Relaxed structures: Sn2TiPbO6

In Sn2TiPbO6, every Ti atom was replaced by Zr, Nb or Hf. Each began in the structure of Sn2TiPbO6, and the atoms and the lattice relaxed within its symmetry.

Sn2TiPbO6 (P4mm), unstable to distortion according to a learned potential, relaxed in PBEsol (VASP):
{"group": "P4mm", "cell": {"a": 3.855, "c": 9.089}, "sites": [["O", "1b", 0.5, 0.5, 0.0372], ["O", "1b", 0.5, 0.5, 0.4978], ["O", "2c", 0, 0.5, 0.2749], ["O", "2c", 0, 0.5, 0.7898], ["Pb", "1a", 0, 0, 0.9622], ["Sn", "1a", 0, 0, 0.4316], ["Sn", "1b", 0.5, 0.5, 0.712], ["Ti", "1b", 0.5, 0.5, 0.2297]]}

Sn2ZrPbO6 (P4mm), unstable to distortion according to a learned potential, relaxed in PBEsol (VASP):
{"group": "P4mm", "cell": {"a": 4.108, "c": 8.311}, "sites": [["O", "1b", 0.5, 0.5, 0.0003], ["O", "1b", 0.5, 0.5, 0.5036], ["O", "2c", 0, 0.5, 0.2771], ["O", "2c", 0, 0.5, 0.7796], ["Pb", "1a", 0, 0, 0.9522], ["Sn", "1a", 0, 0, 0.4486], ["Sn", "1b", 0.5, 0.5, 0.742], ["Zr", "1b", 0.5, 0.5, 0.2399]]}

Sn2NbPbO6 (P4mm), unstable to distortion according to a learned potential, relaxed in PBEsol (VASP):
{"group": "P4mm", "cell": {"a": 4.009, "c": 8.997}, "sites": [["Nb", "1b", 0.5, 0.5, 0.2433], ["O", "1b", 0.5, 0.5, 0.0428], ["O", "1b", 0.5, 0.5, 0.4906], ["O", "2c", 0, 0.5, 0.2805], ["O", "2c", 0, 0.5, 0.7831], ["Pb", "1a", 0, 0, 0.9437], ["Sn", "1a", 0, 0, 0.4391], ["Sn", "1b", 0.5, 0.5, 0.7134]]}

Sn2HfPbO6 (P4mm), unstable to distortion according to a learned potential, relaxed in PBEsol (VASP):
{"group": "P4mm", "cell": {"a": 4.093, "c": 8.255}, "sites": [["Hf", "1b", 0.5, 0.5, 0.2423], ["O", "1b", 0.5, 0.5, 0.0025], ["O", "1b", 0.5, 0.5, 0.5019], ["O", "2c", 0, 0.5, 0.2743], ["O", "2c", 0, 0.5, 0.7787], ["Pb", "1a", 0, 0, 0.9557], ["Sn", "1a", 0, 0, 0.4489], ["Sn", "1b", 0.5, 0.5, 0.7428]]}

Sn2NbPbO6 (P4mm), held on the lattice of Sn2TiPbO6, relaxed in r2SCAN (VASP):
{"group": "P4mm", "cell": {"a": 3.874, "c": 9.088}, "sites": [["Nb", "1b", 0.5, 0.5, 0.2322], ["O", "1b", 0.5, 0.5, 0.0328], ["O", "1b", 0.5, 0.5, 0.4928], ["O", "2c", 0, 0.5, 0.2841], ["O", "2c", 0, 0.5, 0.785], ["Pb", "1a", 0, 0, 0.9504], ["Sn", "1a", 0, 0, 0.4443], ["Sn", "1b", 0.5, 0.5, 0.7095]]}

Sn2NbPbO6 (P4mm), held on the lattice of Sn2TiPbO6, relaxed in PBEsol (VASP):
{"group": "P4mm", "cell": {"a": 3.855, "c": 9.09}, "sites": [["Nb", "1b", 0.5, 0.5, 0.232], ["O", "1b", 0.5, 0.5, 0.0331], ["O", "1b", 0.5, 0.5, 0.4898], ["O", "2c", 0, 0.5, 0.2811], ["O", "2c", 0, 0.5, 0.7874], ["Pb", "1a", 0, 0, 0.9519], ["Sn", "1a", 0, 0, 0.4479], ["Sn", "1b", 0.5, 0.5, 0.7083]]}
